Computed properties of Pb3C2Ge (P63mc)

This crystal was modelled from Si3C2Ge (P63mc; itself made from SiC by substitution) by replacing Si by Pb.

We optimised the atoms and lattice with plane-wave PBEsol in VASP, keeping the symmetry. For comparison we relaxed it with the machine-learned potential PET-OMat-S and TPSS (VASP).

Computing times, on virtual CPUs of a shared server
Method | k-points | One run
PBEsol (VASP) | 9×9×2 | 2.7 min on 6 CPUs
TPSS (VASP) | 9×9×2 | 3.2 min on 16 CPUs
PET-OMat-S | n/a | under 1 s on 1 CPU
One run is the wall time to compute the 12-atom cell from scratch, at fixed geometry with those k-points, plus any analysis of its bands, orbitals and charges, which differs between methods.

A machine-learned potential finds that this structure, once disturbed, distorts and gains at least 61 meV per atom. The density of states is a broadened average over interpolated bands, and can be 20% or more from the value at the Fermi level itself. The formation energy's elemental references include diamond-cubic C.

Property | Method and value
Formation energy (eV/atom) | PBEsol gives 1.199, PET-OMat-S gives 1.154
Volume per atom (Å³) | PBEsol gives 22.41, PET-OMat-S gives 23.48, TPSS gives 23.64
Bulk modulus (GPa) | PET-OMat-S gives 53
Density of states within 0.4 eV of E_F (states/eV per atom) | PBEsol gives 0.29, TPSS gives 0.31

It has no band gap in PBEsol.

At 0 K, PET-OMat-S finds no imaginary vibration in a supercell of 48 atoms. In PBEsol it is unstable against its elements.

{"space_group": "P63mc (No. 186)", "abc_angstrom": [3.894, 3.894, 20.481], "angles": [90, 90, 120], "sites": [["C", "2b", 0.6667, 0.3333, 0.1996], ["C", "2b", 0.3333, 0.6667, 0.0517], ["Pb", "2b", 0.6667, 0.3333, 0.3103], ["Pb", "2b", 0.3333, 0.6667, 0.1643], ["Pb", "2a", 0, 0, 0.0173], ["Ge", "2a", 0, 0, 0.38]]}